Relaxed structures: SnTe

Sheets with different numbers of (0001) layers were taken from layered SnTe, stacked as in the bulk. Each sheet stands free in vacuum, and its atoms and in-plane lattice relaxed.

SnTe (R-3m), relaxed in rev-vdW-DF2 (Quantum ESPRESSO):
{"group": "R-3m", "cell": {"a": 4.35, "c": 24.637}, "sites": [["Sn", "6c", 0, 0, 0.3778], ["Te", "6c", 0, 0, 0.1085]]}

A sheet of SnTe (R-3m), 1 layer, relaxed in rev-vdW-DF2 (Quantum ESPRESSO):
4
Lattice="4.298 0 0 -2.149 3.7222 0 0 0 18.3382" pbc="T T F"
Te 0 0 6.454
Sn 2.149 1.241 8.052
Sn 0 2.481 10.286
Te 0 0 11.884

A sheet of SnTe (R-3m), 2 layers, relaxed in rev-vdW-DF2 (Quantum ESPRESSO):
8
Lattice="4.3185 0 0 -2.1592 3.7399 0 0 0 26.536" pbc="T T F"
Te 0 0 6.394
Sn 2.159 1.247 7.976
Sn 0 2.493 10.196
Te 0 0 11.794
Te 2.159 1.247 14.742
Sn 0 2.493 16.34
Sn 0 0 18.56
Te 2.159 1.247 20.142

A sheet of SnTe (R-3m), 3 layers, relaxed in rev-vdW-DF2 (Quantum ESPRESSO):
12
Lattice="4.3262 0 0 -2.1631 3.7466 0 0 0 34.7337" pbc="T T F"
Te 0 0 6.342
Sn 2.163 1.249 7.919
Sn 0 2.498 10.138
Te 0 0 11.733
Te 2.163 1.249 14.673
Sn 0 2.498 16.261
Sn 0 0 18.473
Te 2.163 1.249 20.061
Te 0 2.498 23
Sn 0 0 24.595
Sn 2.163 1.249 26.814
Te 0 2.498 28.391
